Relaxed structures: KHgCl3

Hydrostatic pressure was applied to KHgCl3. The atoms and the lattice relaxed at each pressure.

KHgCl3 (Pm-3m), unstable to distortion according to a learned potential, relaxed in RPBE (SIESTA):
{"group": "Pm-3m", "cell": {"a": 5.427}, "sites": [["Cl", "3c", 0, 0.5, 0.5], ["Hg", "1b", 0.5, 0.5, 0.5], ["K", "1a", 0, 0, 0]]}

KHgCl3 (Pm-3m), at 0.5 GPa, relaxed in r2SCAN (VASP):
{"group": "Pm-3m", "cell": {"a": 5.251}, "sites": [["Cl", "3c", 0, 0.5, 0.5], ["Hg", "1b", 0.5, 0.5, 0.5], ["K", "1a", 0, 0, 0]]}

KHgCl3 (Pm-3m), at 0.5 GPa, relaxed in PBE (VASP):
{"group": "Pm-3m", "cell": {"a": 5.31}, "sites": [["Cl", "3c", 0, 0.5, 0.5], ["Hg", "1b", 0.5, 0.5, 0.5], ["K", "1a", 0, 0, 0]]}

KHgCl3 (Pm-3m), at 0.5 GPa, relaxed in RPBE (SIESTA):
{"group": "Pm-3m", "cell": {"a": 5.398}, "sites": [["Cl", "3c", 0, 0.5, 0.5], ["Hg", "1b", 0.5, 0.5, 0.5], ["K", "1a", 0, 0, 0]]}

KHgCl3 (Pm-3m), at 1 GPa, relaxed in r2SCAN (VASP):
{"group": "Pm-3m", "cell": {"a": 5.228}, "sites": [["Cl", "3c", 0, 0.5, 0.5], ["Hg", "1b", 0.5, 0.5, 0.5], ["K", "1a", 0, 0, 0]]}

KHgCl3 (Pm-3m), at 1 GPa, relaxed in PBE (VASP):
{"group": "Pm-3m", "cell": {"a": 5.283}, "sites": [["Cl", "3c", 0, 0.5, 0.5], ["Hg", "1b", 0.5, 0.5, 0.5], ["K", "1a", 0, 0, 0]]}

KHgCl3 (Pm-3m), at 1 GPa, relaxed in RPBE (SIESTA):
{"group": "Pm-3m", "cell": {"a": 5.369}, "sites": [["Cl", "3c", 0, 0.5, 0.5], ["Hg", "1b", 0.5, 0.5, 0.5], ["K", "1a", 0, 0, 0]]}

KHgCl3 (Pm-3m), at 2 GPa, relaxed in r2SCAN (VASP):
{"group": "Pm-3m", "cell": {"a": 5.185}, "sites": [["Cl", "3c", 0, 0.5, 0.5], ["Hg", "1b", 0.5, 0.5, 0.5], ["K", "1a", 0, 0, 0]]}

KHgCl3 (Pm-3m), at 2 GPa, relaxed in PBE (VASP):
{"group": "Pm-3m", "cell": {"a": 5.234}, "sites": [["Cl", "3c", 0, 0.5, 0.5], ["Hg", "1b", 0.5, 0.5, 0.5], ["K", "1a", 0, 0, 0]]}

KHgCl3 (Pm-3m), at 2 GPa, relaxed in RPBE (SIESTA):
{"group": "Pm-3m", "cell": {"a": 5.32}, "sites": [["Cl", "3c", 0, 0.5, 0.5], ["Hg", "1b", 0.5, 0.5, 0.5], ["K", "1a", 0, 0, 0]]}
